Relaxed structures: HfPt3

In HfPt3, every Hf atom was replaced by Ti, Fe or Ni. Each began in the structure of HfPt3, and the atoms and the lattice relaxed within its symmetry.

NiPt3 (Pm-3m), spin-polarized, relaxed in LDA (our DFT code):
{"group": "Pm-3m", "cell": {"a": 3.797}, "sites": [["Ni", "1a", 0, 0, 0], ["Pt", "3c", 0, 0.5, 0.5]]}

TiPt3 (Pm-3m), held on the lattice of HfPt3, relaxed in r2SCAN (our DFT code):
{"group": "Pm-3m", "cell": {"a": 4.007}, "sites": [["Pt", "3c", 0, 0.5, 0.5], ["Ti", "1a", 0, 0, 0]]}

TiPt3 (Pm-3m), held on the lattice of HfPt3, relaxed in PBEsol (VASP):
{"group": "Pm-3m", "cell": {"a": 3.98}, "sites": [["Pt", "3c", 0, 0.5, 0.5], ["Ti", "1a", 0, 0, 0]]}

TiPt3 (Pm-3m), held on the lattice of HfPt3, relaxed in LDA (our DFT code):
{"group": "Pm-3m", "cell": {"a": 3.958}, "sites": [["Pt", "3c", 0, 0.5, 0.5], ["Ti", "1a", 0, 0, 0]]}

TiPt3 (Pm-3m), held on the lattice of HfPt3, relaxed in HSE06 (our DFT code):
{"group": "Pm-3m", "cell": {"a": 4.001}, "sites": [["Pt", "3c", 0, 0.5, 0.5], ["Ti", "1a", 0, 0, 0]]}
